Relaxed structures: MgZnO2

One point defect at a time was put into MgZnO2: Zn vacancy; Mg-on-Zn antisite. The perfect cell has 36 atoms. Its lattice was held, and the atoms relaxed.

A neutral Zn vacancy in MgZnO2 (P3m1), 36-atom cell, spin-polarized, relaxed in PBE (VASP):
{"group": "R3m", "cell": {"a": 9.9, "c": 15.623}, "sites": [["Mg", "9b", 0.1097, 0.5548, 0.7252], ["Mg", "9b", 0.1109, 0.2217, 0.3912], ["Mg", "9b", 0.1109, 0.2218, 0.725], ["O", "3a", 0, 0, 0.075], ["O", "3a", 0, 0, 0.4274], ["O", "3a", 0, 0, 0.7616], ["O", "9b", 0.0856, 0.5428, 0.9323], ["O", "9b", 0.1086, 0.5543, 0.5952], ["O", "9b", 0.1108, 0.5554, 0.2621], ["O", "18c", 0.0007, 0.3337, 0.4271], ["Zn", "3a", 0, 0, 0.5557], ["Zn", "3a", 0, 0, 0.8924], ["Zn", "18c", 0.0015, 0.3342, 0.8881]]}

A neutral Mg-on-Zn antisite in MgZnO2 (P3m1), 36-atom cell, relaxed in PBE (VASP):
{"group": "R3m", "cell": {"a": 9.9, "c": 15.623}, "sites": [["Mg", "3a", 0, 0, 0.2229], ["Mg", "9b", 0.11, 0.555, 0.0576], ["Mg", "9b", 0.1107, 0.2213, 0.0573], ["Mg", "9b", 0.1111, 0.5555, 0.3908], ["O", "3a", 0, 0, 0.0956], ["O", "3a", 0, 0, 0.4254], ["O", "3a", 0, 0, 0.7597], ["O", "9b", 0.1101, 0.2203, 0.2626], ["O", "9b", 0.111, 0.222, 0.5957], ["O", "9b", 0.1111, 0.2222, 0.9292], ["O", "18c", 0.0004, 0.3336, 0.76], ["Zn", "3a", 0, 0, 0.5545], ["Zn", "3a", 0, 0, 0.8882], ["Zn", "18c", 0.0002, 0.3343, 0.8888]]}
